WVRe2Te8 (Imm2)

WVRe2Te8 was derived from WMoRe2Te8 (Imm2; itself made from MoTe2 by substitution) by replacing Mo by V.

VASP relaxed the cell in r2SCAN+rVV10, with PBE PAW potentials (V_sv, Te, W_sv, Re), a 500 eV cutoff, Gaussian smearing of 0.1 eV. A copy was also relaxed with rev-vdW-DF2 (VASP).

Computing times, on virtual CPUs of a shared Intel Xeon server
Method | k-points | One run
r2SCAN+rVV10 (VASP) | 8×8×8 | 5.8 min on 16 CPUs
rev-vdW-DF2 (VASP) | 8×8×8 | 4 min on 16 CPUs
One run is the wall time to compute the 12-atom cell from scratch, at fixed geometry with those k-points, plus any analysis of its bands, orbitals and charges, which differs between methods.

A machine-learned potential finds that this structure, once disturbed, distorts and gains at least 47 meV per atom. The density of states is a broadened average over interpolated bands, and can be 20% or more from the value at the Fermi level itself. A review of the runs doubts the density of states, as the average over energy may be far from the value at the Fermi level itself, and can even change the other way.

Method | Formation energy (eV/atom) | Volume per atom (Å³) | Density of states within 0.4 eV of E_F (states/eV per atom)
r2SCAN+rVV10 | −0.026 | 25.66 | 0.57
rev-vdW-DF2 | 0.015 | 25.18 | 0.63

It has no band gap in r2SCAN+rVV10.

The crystal is orthorhombic (Imm2). Its primitive cell in extended XYZ format, in Å:
12
Lattice="-3.6246 0 0 0 0 -6.2688 1.8123 -13.5494 -3.1344" pbc="T T T"
V 0 0 -4.185
Te -1.812 -11.815 -5.248
Te -1.812 -5.087 -7.313
Te -1.812 -8.457 -7.32
Te 0 -1.735 -2.113
Te 0 -11.829 -8.328
Te 0 -5.093 -4.186
Te 0 -8.463 -4.179
Te -1.812 -1.72 -5.194
W -1.812 0 -1.039
Re -1.812 -6.778 -5.224
Re 0 -6.771 -2.09